Relaxed structures: Bi2FeAlO6

In Bi2FeAlO6, one Bi atom in 8 (site 2 of 2) was replaced by Ge or Cd. All runs used one cell of 40 atoms, in which the atoms and the lattice relaxed.

Ge substituting for Bi (site 2 of 2) in Bi2FeAlO6 (R3), 1 in 8, spin-polarized, not the ground state, relaxed in PBEsol (VASP):
{"group": "R3", "cell": {"a": 10.868, "c": 13.46}, "sites": [["Al", "3a", 0, 0, 0.2191], ["Al", "9b", 0.168, 0.3404, 0.5502], ["Bi", "3a", 0, 0, 0.4939], ["Bi", "9b", 0.0033, 0.4998, 0.4912], ["Bi", "9b", 0.1635, 0.3353, 0.3211], ["Fe", "3a", 0, 0, 0.7226], ["Fe", "9b", 0.0053, 0.504, 0.7222], ["Ge", "3a", 0, 0, 0.0136], ["O", "9b", 0.0047, 0.2919, 0.9512], ["O", "9b", 0.0053, 0.7139, 0.4648], ["O", "9b", 0.014, 0.2239, 0.4546], ["O", "9b", 0.0311, 0.1451, 0.1181], ["O", "9b", 0.0559, 0.8849, 0.6204], ["O", "9b", 0.1617, 0.6699, 0.6239], ["O", "9b", 0.1715, 0.122, 0.2848], ["O", "9b", 0.1807, 0.06, 0.7862]]}
